Computed properties of Ti4GaN2S (P-6m2)

This crystal was modelled from Ti4GaC2S (P-6m2) by replacing C by N.

Method
Our DFT code relaxed the cell in r2SCAN, with our DFT code's soft PAW datasets, plane waves to 500 eV, Gaussian smearing of 0.1 eV. A copy was also relaxed with the hybrid HSE06 (our DFT code) and PBEsol (our DFT code).

Computing times, on virtual CPUs of a shared AMD EPYC server
Method | k-points | One run
r2SCAN (our DFT code) | 13×13×3 | 43 s on 1 CPU
PBEsol (our DFT code) | 13×13×3 | 20 s on 1 CPU
r2SCAN+rVV10 (our DFT code) | 13×13×3 | 27 s on 1 CPU
TM (VASP) | 13×13×3 | not given
HSE06 (our DFT code) | 11×11×3 | 46 s on 4 CPUs
One run is the wall time to compute the 8-atom cell from scratch, at fixed geometry with those k-points, plus any analysis of its bands, orbitals and charges, which differs between methods.

The formation energy's elemental references include the S8 molecule. The resistivity is only the part that phonons cause in a perfect, ordered crystal, by the Boltzmann equation with harmonic phonons and no thermal expansion. In tests, half of 74 compounds measured 1.1 to 2 times r2SCAN's value, or 1.2 to 2.1 times PBEsol's, in part from their defects. A quarter measured more, carbides often several times as much, and a few about a third less than was computed. The mean over directions is the inverse of the mean conductivity, and is near a polycrystal's value. HSE06 tends to make a metal's bands too wide and its moments too large, so a GGA is often nearer to measurement.

Structure
{"space_group": "P-6m2 (No. 187)", "abc_angstrom": [3.094, 3.094, 12.103], "angles": [90, 90, 120], "sites": [["N", "2h", 0.3333, 0.6667, 0.2651], ["S", "1b", 0, 0, 0.5], ["Ti", "2i", 0.6667, 0.3333, 0.3599], ["Ti", "2g", 0, 0, 0.1768], ["Ga", "1e", 0.6667, 0.3333, 0]]}

Stability
At 0 K, r2SCAN finds no imaginary vibration in a supercell of 400 atoms.

Properties
Formation energy (eV/atom): r2SCAN gives −1.536, HSE06 gives −1.479, PBEsol gives −1.547
Volume per atom (Å³): r2SCAN gives 12.55, HSE06 gives 12.37, PBEsol gives 12.25
Resistivity from phonons at 300 K (mean over directions), in μΩ cm: r2SCAN gives 33.4, PBEsol gives 28.1
Bulk modulus (GPa): PBEsol gives 180

It has no band gap in r2SCAN, and the states at the Fermi level are mainly Ti d. It has none in HSE06 either.